Relaxed structures: Pt2GeSn

Films of Pt2GeSn with (100) faces were cut to different thicknesses. Each has the bulk's composition, and bare surfaces. Indices refer to the conventional cell of the ordered crystal (Pmmn). On the hexagonal axes of the simpler crystal in which Ge and Sn aren't told apart, (100) is of the type {11-20}. The in-plane lattice was held at the bulk's, and all atoms relaxed.

The (100) surface of Pt2GeSn (Pmmn), 4.0 Å film, relaxed in r2SCAN:
8
Lattice="5.433 0 0 0 6.8951 0 0 0 14.9866" pbc="T T F"
Ge 4.075 0 5.951
Sn 1.358 3.448 6.412
Pt 0 1.42 7.493
Pt 2.716 1.42 7.493
Pt 0 5.475 7.493
Pt 2.716 5.475 7.493
Sn 4.075 3.448 8.575
Ge 1.358 0 9.036

The (100) surface of Pt2GeSn (Pmmn), 4.0 Å film, relaxed in PBEsol:
8
Lattice="5.3996 0 0 0 6.874 0 0 0 14.9866" pbc="T T F"
Ge 4.05 0 5.932
Sn 1.35 3.437 6.46
Pt 0 1.4 7.493
Pt 2.7 1.4 7.493
Pt 0 5.474 7.493
Pt 2.7 5.474 7.493
Sn 4.05 3.437 8.526
Ge 1.35 0 9.055

The (100) surface of Pt2GeSn (Pmmn), 6.0 Å film, relaxed in r2SCAN:
12
Lattice="5.433 0 0 0 6.8951 0 0 0 16.9732" pbc="T T F"
Sn 1.358 3.921 6.44
Ge 4.075 6.404 6.587
Pt 0.015 1.566 6.671
Pt 2.702 1.566 6.671
Ge 1.358 0.573 8.487
Sn 4.075 2.937 8.487
Pt 0.005 5.307 8.487
Pt 2.712 5.307 8.487
Pt 0.015 1.566 10.302
Pt 2.702 1.566 10.302
Ge 4.075 6.404 10.386
Sn 1.358 3.921 10.533

The (100) surface of Pt2GeSn (Pmmn), 6.0 Å film, relaxed in PBEsol:
12
Lattice="5.3996 0 0 0 6.874 0 0 0 16.9732" pbc="T T F"
Sn 1.35 3.912 6.453
Ge 4.05 6.374 6.583
Pt 0.013 1.561 6.668
Pt 2.687 1.561 6.668
Ge 1.35 0.574 8.487
Sn 4.05 2.928 8.487
Pt 0.004 5.295 8.487
Pt 2.696 5.295 8.487
Pt 0.013 1.561 10.305
Pt 2.687 1.561 10.305
Ge 4.05 6.374 10.39
Sn 1.35 3.912 10.52

The (100) surface of Pt2GeSn (Pmmn), 7.9 Å film, relaxed in r2SCAN:
16
Lattice="5.433 0 0 0 6.8951 0 0 0 18.9598" pbc="T T F"
Ge 4.075 6.296 6.345
Sn 1.358 3.691 6.387
Pt 0.026 1.369 6.88
Pt 2.691 1.369 6.88
Pt 0.006 5.275 8.286
Pt 2.71 5.275 8.286
Sn 4.075 2.893 8.536
Ge 1.358 0.521 8.758
Ge 4.075 6.374 10.201
Sn 1.358 4.002 10.424
Pt 2.723 1.62 10.674
Pt 5.427 1.62 10.674
Pt 2.742 5.527 12.08
Pt 5.407 5.527 12.08
Ge 1.358 0.599 12.614
Sn 4.075 3.205 12.573

The (100) surface of Pt2GeSn (Pmmn), 7.9 Å film, relaxed in PBEsol:
16
Lattice="5.3996 0 0 0 6.874 0 0 0 18.9598" pbc="T T F"
Ge 4.05 6.214 6.28
Sn 1.35 3.601 6.452
Pt 0.022 1.29 6.916
Pt 2.678 1.29 6.916
Pt 0.007 5.257 8.258
Pt 2.693 5.257 8.258
Sn 4.05 2.868 8.543
Ge 1.35 0.507 8.819
Ge 4.05 6.367 10.141
Sn 1.35 4.006 10.417
Pt 2.707 1.617 10.701
Pt 5.393 1.617 10.701
Pt 2.722 5.584 12.044
Pt 5.378 5.584 12.044
Sn 4.05 3.273 12.508
Ge 1.35 0.66 12.68
